Relaxed structures: La4Se3O4

One point defect at a time was put into La4Se3O4: Se vacancy (5-fold site); La vacancy (site 1 of 3); La vacancy (site 2 of 3). The perfect cell has 33 atoms. Its lattice was held, and the atoms relaxed.

A neutral Se vacancy (5-fold site) in La4Se3O4 (Amm2), 33-atom cell, relaxed in PBEsol (Quantum ESPRESSO):
32
Lattice="-8.417 0 0 0 6.1168 6.5569 0 6.1168 -6.5569" pbc="T T T"
La -8.379 6.117 -6.5
La -4.169 6.117 -6.361
O -6.306 6.117 -5.356
O -2.034 6.117 -5.354
La -6.325 4.116 -4.08
La -2.014 4.116 -4.079
La -6.325 8.118 -4.08
La -2.014 8.118 -4.079
Se -8.378 6.117 -2.397
Se -4.17 6.117 -2.301
Se -5.458 2.052 -1.877
Se -2.87 2.053 -1.872
Se -5.458 10.181 -1.877
Se -2.87 10.181 -1.872
La -8.379 4.051 0.055
La -8.379 8.182 0.055
La -4.169 4.089 0.176
La -4.169 8.145 0.176
O -8.378 2.025 1.225
O -6.308 4.082 1.185
O -2.031 4.083 1.188
O -8.378 6.117 1.195
O -6.308 8.151 1.185
O -2.031 8.151 1.188
O -8.378 10.208 1.225
O -4.169 2.067 1.424
O -4.169 6.117 1.444
O -4.169 10.166 1.424
La -6.368 6.117 2.448
La -1.97 6.117 2.45
Se -8.37 4.082 4.164
Se -8.37 8.151 4.164

A neutral La vacancy (site 1 of 3) in La4Se3O4 (Amm2), 33-atom cell, relaxed in PBEsol (Quantum ESPRESSO):
32
Lattice="-8.417 0 0 0 6.1168 6.5569 0 6.1168 -6.5569" pbc="T T T"
La -8.199 6.117 -6.501
La -4.161 6.117 -6.416
O -1.976 6.117 -5.527
O -6.209 6.117 -5.276
La -1.942 4.104 -4.239
La -1.942 8.129 -4.239
La -6.257 4.091 -4.085
La -6.257 8.143 -4.085
Se -0.109 6.117 -2.379
Se -2.923 2.087 -2.019
Se -3.024 6.117 -1.986
Se -2.923 10.146 -2.019
Se -5.627 6.117 -1.768
Se -6.13 2.053 -1.637
Se -6.13 10.181 -1.637
La -8.3 4.113 0.109
La -8.3 8.12 0.109
La -4.099 4.128 0.249
La -4.099 8.106 0.249
O -1.964 3.789 0.914
O -1.964 8.445 0.914
O -8.097 6.117 1.09
O -8.249 1.998 1.251
O -4.31 6.117 1.327
O -8.249 10.236 1.251
O -4.145 1.98 1.433
O -6.238 4.026 1.354
O -6.238 8.207 1.354
O -4.145 10.253 1.433
La -6.27 6.117 2.441
Se -0.508 4.266 4.155
Se -0.508 7.967 4.155

A neutral La vacancy (site 2 of 3) in La4Se3O4 (Amm2), 33-atom cell, relaxed in PBEsol (Quantum ESPRESSO):
{"group": "Amm2", "cell": {"a": 8.417, "b": 12.234, "c": 13.114}, "sites": [["La", "2a", 0, 0, 0.003], ["La", "4c", 0.2361, 0, 0.6765], ["La", "4d", 0, 0.1686, 0.4962], ["La", "4e", 0.5, 0.1691, 0.5143], ["La", "8f", 0.2441, 0.1665, 0.1785], ["O", "2a", 0, 0, 0.5814], ["O", "2b", 0.5, 0, 0.6063], ["O", "4c", 0.2194, 0, 0.1055], ["O", "4d", 0, 0.1715, 0.0841], ["O", "4e", 0.5, 0.1955, 0.1319], ["O", "8f", 0.243, 0.1648, 0.5833], ["Se", "2a", 0, 0, 0.3133], ["Se", "4c", 0.3072, 0, 0.3626], ["Se", "4d", 0, 0.1666, 0.8099], ["Se", "8f", 0.3592, 0.134, 0.8671]]}
